Relaxed structures: Mo2SSe2Te

In Mo2SSe2Te, one Se atom in 12 (site 1 of 2) was replaced by Cl or Sb. All runs used one cell of 36 atoms, in which the atoms and the lattice relaxed.

Cl substituting for Se (site 1 of 2) in Mo2SSe2Te (P-3m1), 1 in 12, relaxed in PBE+D3(BJ) (VASP):
{"group": "P31m", "cell": {"a": 5.692, "c": 25.685}, "sites": [["Cl", "1a", 0, 0, 0.0627], ["Mo", "1a", 0, 0, 0.3851], ["Mo", "1a", 0, 0, 0.8772], ["Mo", "2b", "1/3", "2/3", 0.385], ["Mo", "2b", "1/3", "2/3", 0.8774], ["Mo", "3c", 0, 0.6546, 0.1217], ["Mo", "3c", 0, 0.6665, 0.6153], ["S", "1a", 0, 0, 0.5566], ["S", "2b", "1/3", "2/3", 0.5566], ["S", "3c", 0, 0.6663, 0.4437], ["Se", "1a", 0, 0, 0.6809], ["Se", "2b", "1/3", "2/3", 0.0559], ["Se", "2b", "1/3", "2/3", 0.6809], ["Se", "3c", 0, 0.6671, 0.3193], ["Se", "3c", 0, 0.6672, 0.9419], ["Te", "1a", 0, 0, 0.1965], ["Te", "2b", "1/3", "2/3", 0.198], ["Te", "3c", 0, 0.6663, 0.8026]]}

Sb substituting for Se (site 1 of 2) in Mo2SSe2Te (P-3m1), 1 in 12, spin-polarized, relaxed in PBE+D3(BJ) (VASP):
{"group": "P31m", "cell": {"a": 5.709, "c": 25.685}, "sites": [["Mo", "1a", 0, 0, 0.123], ["Mo", "1a", 0, 0, 0.6145], ["Mo", "2b", "1/3", "2/3", 0.123], ["Mo", "2b", "1/3", "2/3", 0.6147], ["Mo", "3c", 0, 0.6582, 0.8764], ["Mo", "3c", 0, 0.6667, 0.3847], ["S", "1a", 0, 0, 0.4432], ["S", "2b", "1/3", "2/3", 0.4432], ["S", "3c", 0, 0.6665, 0.5561], ["Sb", "1a", 0, 0, 0.9512], ["Se", "1a", 0, 0, 0.3192], ["Se", "2b", "1/3", "2/3", 0.3192], ["Se", "2b", "1/3", "2/3", 0.9416], ["Se", "3c", 0, 0.6672, 0.6802], ["Se", "3c", 0, 0.6675, 0.0586], ["Te", "1a", 0, 0, 0.8042], ["Te", "2b", "1/3", "2/3", 0.8003], ["Te", "3c", 0, 0.6666, 0.1975]]}
